SnCd3Se3Te (P4mm)

SnCd3Se3Te was derived from SnGe3Se3Te (Pm; itself made from GeSe by substitution) by replacing Ge by Cd.

Method
We optimised the atoms and lattice with plane-wave rVV10 in the DFT code, keeping the symmetry.

Computing times, on virtual CPUs of a shared Intel Xeon (Granite Rapids) server
Method | k-points | One run
rVV10 | 8×9×3 | 4.9 min on 1 CPU
One run is the wall time to compute the 8-atom cell from scratch, at fixed geometry with those k-points, plus any analysis of its bands, orbitals and charges, which differs between methods.

An atom moved by 1.1 Å as the cell relaxed, so its bonds may not be those that it was built with. The density of states is a broadened average over interpolated bands, and can be 20% or more from the value at the Fermi level itself. The geometry comes from the rVV10 functional, which tends to make lattice constants too large, by up to about 3%.

Structure
The crystal is tetragonal (P4mm). Its primitive cell in JSON:
{"lattice_angstrom": [[-4.2174, 0.0, -0.0031], [0.0, -4.2174, 0.0], [-0.0088, 0.0, 11.9159]], "species": ["Cd", "Cd", "Cd", "Se", "Se", "Se", "Sn", "Te"], "fractional": [[0.75, 0.5, 0.1338], [0.25, 0.0, 0.8832], [0.25, 0.0, 0.3699], [0.25, 0.0, 0.1351], [0.25, 0.0, 0.6142], [0.75, 0.5, 0.3697], [0.75, 0.5, 0.612], [0.75, 0.5, 0.8821]]}

Properties
Formation energy (eV/atom): rVV10 gives −0.420
Volume per atom (Å³): rVV10 gives 26.49
Density of states at E_F (states/eV per atom): rVV10 gives 0.20

It has no band gap in rVV10.